Relaxed structures: La2FeIr3P4

In La2FeIr3P4, one Fe atom in 4 was replaced by Mn or Ru. All runs used one cell of 40 atoms, in which the atoms and the lattice relaxed.

La2FeIr3P4 (P-4m2), relaxed in PBEsol:
{"group": "P-4m2", "cell": {"a": 4.139, "c": 9.498}, "sites": [["Fe", "1a", 0, 0, 0], ["Ir", "1b", 0.5, 0.5, 0], ["Ir", "2g", 0, 0.5, 0.6155], ["La", "2g", 0, 0.5, 0.2547], ["P", "1c", 0.5, 0.5, 0.5], ["P", "1d", 0, 0, 0.5], ["P", "2g", 0, 0.5, 0.8722]]}

La2FeIr3P4 (P-4m2), relaxed in r2SCAN:
{"group": "P-4m2", "cell": {"a": 4.179, "c": 9.557}, "sites": [["Fe", "1a", 0, 0, 0], ["Ir", "1b", 0.5, 0.5, 0], ["Ir", "2g", 0, 0.5, 0.6127], ["La", "2g", 0, 0.5, 0.2552], ["P", "1c", 0.5, 0.5, 0.5], ["P", "1d", 0, 0, 0.5], ["P", "2g", 0, 0.5, 0.8728]]}

La2FeIr3P4 (P-4m2), relaxed in HSE06:
{"group": "P-4m2", "cell": {"a": 4.159, "c": 9.499}, "sites": [["Fe", "1a", 0, 0, 0], ["Ir", "1b", 0.5, 0.5, 0], ["Ir", "2g", 0, 0.5, 0.6124], ["La", "2g", 0, 0.5, 0.2552], ["P", "1c", 0.5, 0.5, 0.5], ["P", "1d", 0, 0, 0.5], ["P", "2g", 0, 0.5, 0.8738]]}

La2FeIr3P4 (P-4m2), relaxed in HISS:
{"group": "P-4m2", "cell": {"a": 4.156, "c": 9.449}, "sites": [["Fe", "1a", 0, 0, 0], ["Ir", "1b", 0.5, 0.5, 0], ["Ir", "2g", 0, 0.5, 0.6118], ["La", "2g", 0, 0.5, 0.2551], ["P", "1c", 0.5, 0.5, 0.5], ["P", "1d", 0, 0, 0.5], ["P", "2g", 0, 0.5, 0.8745]]}

Mn substituting for Fe in La2FeIr3P4 (P-4m2), 1 in 4, spin-polarized, relaxed in PBEsol (doubtful):
{"group": "I-4m2", "cell": {"a": 8.292, "c": 18.999}, "sites": [["Fe", "2b", 0, 0, 0.5], ["Fe", "4f", 0, 0.5, 0.0002], ["Ir", "8g", 0.2491, 0.2491, 0], ["Ir", "8i", 0, 0.2501, 0.8073], ["Ir", "8i", 0, 0.2501, 0.3078], ["La", "8i", 0, 0.249, 0.6271], ["La", "8i", 0, 0.2503, 0.1281], ["Mn", "2a", 0, 0, 0], ["P", "2c", 0, 0.5, 0.25], ["P", "2d", 0, 0.5, 0.75], ["P", "4e", 0, 0, 0.2504], ["P", "8h", 0.2497, 0.2503, 0.25], ["P", "8i", 0, 0.2501, 0.4365], ["P", "8i", 0, 0.2546, 0.9355]]}

Mn substituting for Fe in La2FeIr3P4 (P-4m2), 1 in 4, spin-polarized, relaxed in HISS (doubtful):
{"group": "I-4m2", "cell": {"a": 8.399, "c": 19.2}, "sites": [["Fe", "2b", 0, 0, 0.5], ["Fe", "4f", 0, 0.5, 0.5001], ["Ir", "8g", 0.2483, 0.2483, 0], ["Ir", "8i", 0, 0.2498, 0.8038], ["Ir", "8i", 0, 0.2499, 0.3038], ["La", "8i", 0, 0.2488, 0.6286], ["La", "8i", 0, 0.2539, 0.13], ["Mn", "2a", 0, 0, 0], ["P", "2c", 0, 0.5, 0.25], ["P", "2d", 0, 0.5, 0.75], ["P", "4e", 0, 0, 0.2501], ["P", "8h", 0.2499, 0.2501, 0.75], ["P", "8i", 0, 0.251, 0.4322], ["P", "8i", 0, 0.2591, 0.9307]]}

Ru substituting for Fe in La2FeIr3P4 (P-4m2), 1 in 4, relaxed in PBEsol:
{"group": "I-4m2", "cell": {"a": 8.299, "c": 18.994}, "sites": [["Fe", "2b", 0, 0, 0.5], ["Fe", "4f", 0, 0.5, 0.5001], ["Ir", "8g", 0.2495, 0.2495, 0.5], ["Ir", "8i", 0, 0.2499, 0.3073], ["Ir", "8i", 0, 0.25, 0.8077], ["La", "8i", 0, 0.2484, 0.6277], ["La", "8i", 0, 0.2515, 0.1279], ["P", "2c", 0, 0.5, 0.25], ["P", "2d", 0, 0.5, 0.75], ["P", "4e", 0, 0, 0.2495], ["P", "8h", 0.2499, 0.2501, 0.75], ["P", "8i", 0, 0.2491, 0.4359], ["P", "8i", 0, 0.2603, 0.9357], ["Ru", "2a", 0, 0, 0]]}

Ru substituting for Fe in La2FeIr3P4 (P-4m2), 1 in 4, relaxed in r2SCAN:
{"group": "I-4m2", "cell": {"a": 8.375, "c": 19.105}, "sites": [["Fe", "2b", 0, 0, 0.5], ["Fe", "4f", 0, 0.5, 0.5003], ["Ir", "8g", 0.2495, 0.2495, 0.5], ["Ir", "8i", 0, 0.2496, 0.3058], ["Ir", "8i", 0, 0.2501, 0.8068], ["La", "8i", 0, 0.2484, 0.628], ["La", "8i", 0, 0.2519, 0.1281], ["P", "2c", 0, 0.5, 0.25], ["P", "2d", 0, 0.5, 0.75], ["P", "4e", 0, 0, 0.249], ["P", "8h", 0.2496, 0.2504, 0.75], ["P", "8i", 0, 0.2494, 0.436], ["P", "8i", 0, 0.2604, 0.9361], ["Ru", "2a", 0, 0, 0]]}

Ru substituting for Fe in La2FeIr3P4 (P-4m2), 1 in 4, relaxed in HSE06:
{"group": "I-4m2", "cell": {"a": 8.33, "c": 19.004}, "sites": [["Fe", "2b", 0, 0, 0.5], ["Fe", "4f", 0, 0.5, 0.5001], ["Ir", "8g", 0.2498, 0.2498, 0], ["Ir", "8i", 0, 0.2495, 0.3056], ["Ir", "8i", 0, 0.2498, 0.807], ["La", "8i", 0, 0.2488, 0.6278], ["La", "8i", 0, 0.2529, 0.1283], ["P", "2c", 0, 0.5, 0.25], ["P", "2d", 0, 0.5, 0.75], ["P", "4e", 0, 0, 0.249], ["P", "8h", 0.2493, 0.2507, 0.75], ["P", "8i", 0, 0.25, 0.4362], ["P", "8i", 0, 0.2604, 0.9366], ["Ru", "2a", 0, 0, 0]]}
